Relaxed structures: Co2Ag3Cu2

One point defect at a time was put into Co2Ag3Cu2: Co vacancy (next to 5 Ag, 2 Co and 5 Cu); Ag-on-Co antisite (next to 5 Ag, 2 Co and 5 Cu). The perfect cell has 35 atoms. Its lattice was held, and the atoms relaxed.

Co2Ag3Cu2 (Cm), spin-polarized, relaxed in PBEsol:
{"group": "Cm", "cell": {"a": 9.017, "b": 2.659, "c": 7.869, "beta": 93.25}, "sites": [["Ag", "2a", 0.2205, 0.5, 0.8437], ["Ag", "2a", 0.3563, 0.5, 0.4289], ["Ag", "2a", 0.4952, 0.5, 0.0118], ["Co", "2a", 0.0775, 0.5, 0.295], ["Co", "2a", 0.4421, 0, 0.7083], ["Cu", "2a", 0.1352, 0, 0.5624], ["Cu", "2a", 0.2733, 0, 0.15]]}

A neutral Co vacancy (next to 5 Ag, 2 Co and 5 Cu) in Co2Ag3Cu2 (Cm), 35-atom cell, spin-polarized, relaxed in PBEsol:
34
Lattice="0.6304 0 -7.8435 -4.5075 -6.6473 -0.1056 -4.5075 6.6473 -0.1056" pbc="T T T"
Ag -3.857 -3.974 -7.942
Ag -3.857 3.974 -7.942
Ag -5.872 0 -6.827
Ag -6.004 -2.648 -6.715
Ag -1.446 -1.314 -6.7
Ag -1.446 1.314 -6.7
Ag -6.004 2.648 -6.715
Co -3.555 -2.468 -5.653
Co -3.555 2.468 -5.653
Co -3.526 -5.492 -5.632
Co -3.519 0 -5.638
Co -3.526 5.492 -5.632
Cu -5.339 -4.04 -4.613
Cu -5.339 4.04 -4.613
Cu -5.393 -1.281 -4.496
Cu -5.393 1.281 -4.496
Cu -0.946 0 -4.371
Ag -2.894 -3.974 -3.551
Ag -2.894 3.974 -3.551
Ag -7.474 0 -3.407
Ag -3.043 -1.316 -3.336
Ag -3.043 1.316 -3.336
Co -5.023 -2.869 -2.457
Co -5.023 2.869 -2.457
Co -5.017 -5.181 -2.434
Co -5.017 5.181 -2.434
Cu -6.856 -1.442 -1.356
Cu -6.856 1.442 -1.356
Cu -2.407 -2.681 -1.209
Cu -2.239 0 -1.218
Cu -2.407 2.681 -1.209
Ag -8.864 0 -0.382
Ag -4.448 -1.319 -0.338
Ag -4.448 1.319 -0.338

A neutral Ag-on-Co antisite (next to 5 Ag, 2 Co and 5 Cu) in Co2Ag3Cu2 (Cm), 35-atom cell, spin-polarized, relaxed in PBEsol:
35
Lattice="0.6304 0 -7.8435 -4.5075 -6.6473 -0.1056 -4.5075 6.6473 -0.1056" pbc="T T T"
Ag -6.001 -2.666 -6.752
Ag -5.939 0 -6.831
Ag -6.001 2.666 -6.752
Ag -1.444 -1.313 -6.661
Ag -1.444 1.313 -6.661
Co -3.519 -5.432 -5.651
Co -3.539 -2.597 -5.652
Co -3.539 2.597 -5.652
Co -3.519 5.432 -5.651
Co -3.539 0 -5.641
Cu -5.319 -4.01 -4.597
Cu -5.385 -1.34 -4.594
Cu -5.385 1.34 -4.594
Cu -5.319 4.01 -4.597
Cu -0.876 0 -4.398
Ag -2.881 -3.995 -3.511
Ag -7.538 0 -3.461
Ag -2.881 3.995 -3.511
Ag -2.912 -1.349 -3.45
Ag -2.912 1.349 -3.45
Co -5.02 -5.186 -2.424
Co -4.996 -2.833 -2.432
Ag -5.034 0 -2.411
Co -4.996 2.833 -2.432
Co -5.02 5.186 -2.424
Cu -6.916 -1.457 -1.323
Cu -6.916 1.457 -1.323
Cu -2.428 -2.653 -1.223
Cu -2.321 0 -1.241
Cu -2.428 2.653 -1.223
Ag -8.937 0 -0.375
Ag -4.452 -1.354 -0.158
Ag -4.452 1.354 -0.158
Ag -4.502 -3.995 -0.12
Ag -4.502 3.995 -0.12
